Crystal record: BaCaHg2Ge2 (P-3m1)

This crystal was modelled from BaHgSn (P63/mmc) by replacing Sn by Ge, then making a 1 + 1 superlattice of Ba and Ca (0001) planes.

r2SCAN: meta-GGA DFT (VASP), gave the structure
PBEsol: plane-wave DFT (GPAW), relaxed for itself
PET-MAD-S 1.6: machine-learned potential, relaxed for itself
MS2: meta-GGA DFT (VASP), at the r2SCAN geometry

Computing times, on virtual CPUs of a shared Intel Xeon server
Method | k-points | One run
r2SCAN (VASP) | 10×10×4 | not given
r2SCAN (GPAW) | 10×10×4 | 2.5 min on 6 CPUs
PBEsol (GPAW) | 10×10×4 | 2.1 min on 2 CPUs
MS2 (VASP) | 10×10×4 | not given
r2SCAN-L (VASP) | 10×10×4 | not given
PET-MAD-S 1.6 | n/a | under 1 s on 1 CPU
One run is the wall time to compute the 6-atom cell from scratch, at fixed geometry with those k-points, plus any analysis of its bands, orbitals and charges, which differs between methods.

The density of states is a broadened average over interpolated bands, and can be 20% or more from the value at the Fermi level itself.

The crystal is trigonal (P-3m1). Its primitive cell in fractional coordinates:
a, b, c = 4.632, 4.632, 8.719 Å; α, β, γ = 90°, 90°, 120°
Ge 0.3333 0.6667 0.7599
Ge 0.6667 0.3333 0.2401
Ca 0 0 0
Ba 0 0 0.5
Hg 0.3333 0.6667 0.2068
Hg 0.6667 0.3333 0.7932

At 0 K, PET-MAD-S 1.6 finds no imaginary vibration in a supercell of 48 atoms.

Formation energy (eV/atom): r2SCAN gives −0.579, PBEsol gives −0.558, PET-MAD-S 1.6 gives −0.572
Volume per atom (Å³): r2SCAN gives 27.00, PBEsol gives 26.04, PET-MAD-S 1.6 gives 26.81
Bulk modulus (GPa): PET-MAD-S 1.6 gives 46
Density of states within 0.4 eV of E_F (states/eV per atom): r2SCAN gives 0.17, PBEsol gives 0.24, MS2 gives 0.24

It has no band gap in r2SCAN.